Relaxed structures: NbSiSe

One point defect at a time was put into NbSiSe: Se vacancy; Nb vacancy. The perfect cell has 48 atoms. Its lattice was held, and the atoms relaxed.

A neutral Se vacancy in NbSiSe (P4/nmm), 48-atom cell, relaxed in r2SCAN+D3(BJ):
{"group": "I4mm", "cell": {"a": 9.677, "c": 18.67}, "sites": [["Nb", "2a", 0, 0, 0.4812], ["Nb", "2a", 0, 0, 0.9815], ["Nb", "4b", 0, 0.5, 0.4822], ["Nb", "8c", 0.2499, 0.2499, 0.9818], ["Nb", "8d", 0, 0.2509, 0.7679], ["Nb", "8d", 0, 0.2528, 0.2697], ["Se", "2a", 0, 0, 0.7024], ["Se", "4b", 0, 0.5, 0.202], ["Se", "8c", 0.244, 0.244, 0.2042], ["Se", "8d", 0, 0.2486, 0.0474], ["Se", "8d", 0, 0.2508, 0.5464], ["Si", "8c", 0.1243, 0.1243, 0.3739], ["Si", "8c", 0.125, 0.125, 0.8745], ["Si", "16e", 0.1247, 0.3753, 0.875]]}

A neutral Se vacancy in NbSiSe (P4/nmm), 48-atom cell, relaxed in rVV10:
{"group": "I4mm", "cell": {"a": 9.795, "c": 19.077}, "sites": [["Nb", "2a", 0, 0, 0.4802], ["Nb", "2a", 0, 0, 0.9804], ["Nb", "4b", 0, 0.5, 0.4811], ["Nb", "8c", 0.2499, 0.2499, 0.9808], ["Nb", "8d", 0, 0.2514, 0.769], ["Nb", "8d", 0, 0.2527, 0.2707], ["Se", "2a", 0, 0, 0.7026], ["Se", "4b", 0, 0.5, 0.2018], ["Se", "8c", 0.2432, 0.2432, 0.2038], ["Se", "8d", 0, 0.2487, 0.0473], ["Se", "8d", 0, 0.251, 0.5465], ["Si", "8c", 0.1243, 0.1243, 0.3742], ["Si", "8c", 0.125, 0.125, 0.8744], ["Si", "16e", 0.1248, 0.3751, 0.875]]}

A neutral Nb vacancy in NbSiSe (P4/nmm), 48-atom cell, relaxed in r2SCAN+D3(BJ):
{"group": "I4mm", "cell": {"a": 9.677, "c": 18.67}, "sites": [["Nb", "2a", 0, 0, 0.4808], ["Nb", "4b", 0, 0.5, 0.4837], ["Nb", "8c", 0.2487, 0.2487, 0.4824], ["Nb", "8d", 0, 0.2502, 0.7692], ["Nb", "8d", 0, 0.2506, 0.2677], ["Se", "2a", 0, 0, 0.2024], ["Se", "2a", 0, 0, 0.7046], ["Se", "4b", 0, 0.5, 0.2028], ["Se", "8c", 0.25, 0.25, 0.2031], ["Se", "8d", 0, 0.2478, 0.5478], ["Se", "8d", 0, 0.2567, 0.0423], ["Si", "8c", 0.123, 0.123, 0.878], ["Si", "8c", 0.1254, 0.1254, 0.3743], ["Si", "16e", 0.1253, 0.3745, 0.3749]]}

A neutral Nb vacancy in NbSiSe (P4/nmm), 48-atom cell, relaxed in rVV10:
{"group": "I4mm", "cell": {"a": 9.795, "c": 19.077}, "sites": [["Nb", "2a", 0, 0, 0.4798], ["Nb", "4b", 0, 0.5, 0.4828], ["Nb", "8c", 0.2485, 0.2485, 0.4812], ["Nb", "8d", 0, 0.2503, 0.7702], ["Nb", "8d", 0, 0.2506, 0.2686], ["Se", "2a", 0, 0, 0.2022], ["Se", "2a", 0, 0, 0.7048], ["Se", "4b", 0, 0.5, 0.2028], ["Se", "8c", 0.25, 0.25, 0.2031], ["Se", "8d", 0, 0.2477, 0.5478], ["Se", "8d", 0, 0.2572, 0.0425], ["Si", "8c", 0.1229, 0.1229, 0.8781], ["Si", "8c", 0.1254, 0.1254, 0.3742], ["Si", "16e", 0.1251, 0.3743, 0.3748]]}
